Relaxed structures: GdCuPb

In GdCuPb, every Cu atom was replaced by Mn, Zn or Ag. Each began in the structure of GdCuPb, and the atoms and the lattice relaxed within its symmetry.

GdCuPb (P63/mmc), spin-polarized, unstable to distortion according to a learned potential, relaxed in PBE (VASP):
{"group": "P6_3/mmc", "cell": {"a": 4.643, "c": 7.569}, "sites": [["Cu", "2c", "1/3", "2/3", 0.25], ["Gd", "2a", 0, 0, 0], ["Pb", "2d", "1/3", "2/3", 0.75]]}

GdAgPb (P63/mmc), held on the lattice of GdCuPb, spin-polarized, relaxed in PBE (VASP):
{"group": "P6_3/mmc", "cell": {"a": 4.643, "c": 7.57}, "sites": [["Ag", "2c", "1/3", "2/3", 0.25], ["Gd", "2a", 0, 0, 0], ["Pb", "2d", "1/3", "2/3", 0.75]]}
